Relaxed structures: InAlN2

Biaxial strain was applied to InAlN2 in the (0001) plane. Positive strain is tensile. Indices refer to the conventional cell of the ordered crystal (R-3m). The atoms and the rest of the lattice relaxed, so that the only stress is the imposed one.

InAlN2 (R-3m), -0.5% biaxial strain in the (0001) plane, relaxed in PBEsol (VASP):
{"group": "R-3m", "cell": {"a": 3.06, "c": 15.302}, "sites": [["Al", "3b", 0, 0, 0.5], ["In", "3a", 0, 0, 0], ["N", "6c", 0, 0, 0.2388]]}

InAlN2 (R-3m), +0.5% biaxial strain in the (0001) plane, relaxed in PBEsol (VASP):
{"group": "R-3m", "cell": {"a": 3.091, "c": 15.241}, "sites": [["Al", "3b", 0, 0, 0.5], ["In", "3a", 0, 0, 0], ["N", "6c", 0, 0, 0.2389]]}

InAlN2 (R-3m), +1% biaxial strain in the (0001) plane, other dimensions held, relaxed in PBEsol (VASP):
{"group": "R-3m", "cell": {"a": 3.106, "c": 15.271}, "sites": [["Al", "3b", 0, 0, 0.5], ["In", "3a", 0, 0, 0], ["N", "6c", 0, 0, 0.2389]]}
